Computed properties of HfRh4Ag2Si (P4/mmm)

This crystal was derived from HfRh4Zn2Si (P4/mmm) by replacing Zn by Ag.

How was it computed?
r2SCAN: meta-GGA DFT (our DFT code), gave the structure
HSE06: hybrid DFT (our DFT code), relaxed for itself
PBEsol: plane-wave DFT (our DFT code), relaxed for itself
HSEsol+SOC: hybrid DFT (our DFT code), relaxed for itself

Computing times, on virtual CPUs of a shared AMD EPYC server
Method | k-points | One run
r2SCAN (our DFT code) | 8×8×6 | 55 s on 1 CPU
PBEsol (our DFT code) | 8×8×6 | 44 s on 1 CPU
rMS-RPBEl (VASP) | 8×8×6 | not given
r2SCAN+SOC (our DFT code) | 8×8×6 | 3.2 min on 4 CPUs
HSE06 (our DFT code) | 7×7×5 | 32 s on 6 CPUs
HSEsol+SOC (our DFT code) | 7×7×5 | 96 s on 16 CPUs
One run is the wall time to compute the 8-atom cell from scratch, at fixed geometry with those k-points, plus any analysis of its bands, orbitals and charges, which differs between methods.

HSE06 tends to make a metal's bands too wide and its moments too large, so a GGA is often nearer to measurement. HSEsol+SOC tends to make a metal's bands too wide and its moments too large, so a GGA is often nearer to measurement. HSEsol is HSE06's screened hybrid on PBEsol in place of PBE. The density of states is a broadened average over interpolated bands, and can be 20% or more from the value at the Fermi level itself.

Where are the atoms?
The crystal is tetragonal (P4/mmm). Its primitive cell in extended XYZ format, in Å:
8
Lattice="4.3214 0 0 0 4.3214 0 0 0 6.4076" pbc="T T T"
Si 2.161 2.161 3.204
Ag 0 0 3.204
Ag 2.161 2.161 0
Rh 0 2.161 1.725
Rh 0 2.161 4.682
Rh 2.161 0 1.725
Rh 2.161 0 4.682
Hf 0 0 0

What is known of its stability?
At 0 K, PBEsol finds no imaginary vibration at the zone centre.

What does the calculation predict?
Property | r2SCAN | HSE06 | PBEsol | HSEsol+SOC
Formation energy (eV/atom) | −0.407 | −0.516 | −0.405 | n/a
Volume per atom (Å³) | 14.96 | 14.90 | 14.71 | 14.52
Bulk modulus (GPa) | 203 | 204 | 212 | n/a
Density of states at E_F (states/eV per atom) | 0.52 | 0.36 | 0.59 | 0.35
Shear modulus (GPa) | 50 | 50 | 51 | n/a
Debye temperature from elasticity (K) | 285 | 285 | 286 | n/a
Highest phonon at Γ (cm⁻¹) | n/a | 262 | 267 | n/a

It has no band gap in r2SCAN, and the states at the Fermi level are mainly Rh d. It has none in HSE06 or HSEsol+SOC either.